Relaxed structures: InGaS3

In InGaS3, a fraction x of the Ga atoms was replaced by Al. Every composition used one cell of 10 atoms with 2 of these sites, and the atoms and the lattice relaxed.

InAlS3 (Cc), relaxed in PBEsol (GPAW):
{"group": "Cc", "cell": {"a": 11.546, "b": 6.698, "c": 7.182, "beta": 121.25}, "sites": [["Al", "4a", 0.1997, 0.0697, 0.624], ["In", "4a", 0.0451, 0.3917, 0.1317], ["S", "4a", 0.0004, 0.0738, 0.9582], ["S", "4a", 0.1873, 0.401, 0.5342], ["S", "4a", 0.3285, 0.0792, 0.001]]}
